Relaxed structures: TaWS4

Biaxial strain was applied to TaWS4 in the (0001) plane. Positive strain is tensile. The atoms and the rest of the lattice relaxed, so that the only stress is the imposed one.

TaWS4 (P-6m2), -2% biaxial strain in the (0001) plane, relaxed in PBE+D3(BJ) (VASP):
{"group": "P-6m2", "cell": {"a": 3.163, "c": 12.089}, "sites": [["S", "2g", 0, 0, 0.3702], ["S", "2h", "1/3", "2/3", 0.1335], ["Ta", "1a", 0, 0, 0], ["W", "1d", "1/3", "2/3", 0.5]]}

TaWS4 (P-6m2), -1% biaxial strain in the (0001) plane, relaxed in PBE+D3(BJ) (VASP):
{"group": "P-6m2", "cell": {"a": 3.195, "c": 12.059}, "sites": [["S", "2g", 0, 0, 0.3708], ["S", "2h", "1/3", "2/3", 0.1329], ["Ta", "1a", 0, 0, 0], ["W", "1d", "1/3", "2/3", 0.5]]}

TaWS4 (P-6m2), +1% biaxial strain in the (0001) plane, relaxed in PBE+D3(BJ) (VASP):
{"group": "P-6m2", "cell": {"a": 3.26, "c": 12.004}, "sites": [["S", "2g", 0, 0, 0.3721], ["S", "2h", "1/3", "2/3", 0.1316], ["Ta", "1a", 0, 0, 0], ["W", "1d", "1/3", "2/3", 0.5]]}

TaWS4 (P-6m2), +2% biaxial strain in the (0001) plane, relaxed in PBE+D3(BJ) (VASP):
{"group": "P-6m2", "cell": {"a": 3.292, "c": 11.979}, "sites": [["S", "2g", 0, 0, 0.3727], ["S", "2h", "1/3", "2/3", 0.131], ["Ta", "1a", 0, 0, 0], ["W", "1d", "1/3", "2/3", 0.5]]}

TaWS4 (P-6m2), +2% biaxial strain in the (0001) plane, other dimensions held, relaxed in PBE+D3(BJ) (VASP):
{"group": "P-6m2", "cell": {"a": 3.292, "c": 12.03}, "sites": [["S", "2g", 0, 0, 0.3732], ["S", "2h", "1/3", "2/3", 0.1305], ["Ta", "1a", 0, 0, 0], ["W", "1d", "1/3", "2/3", 0.5]]}
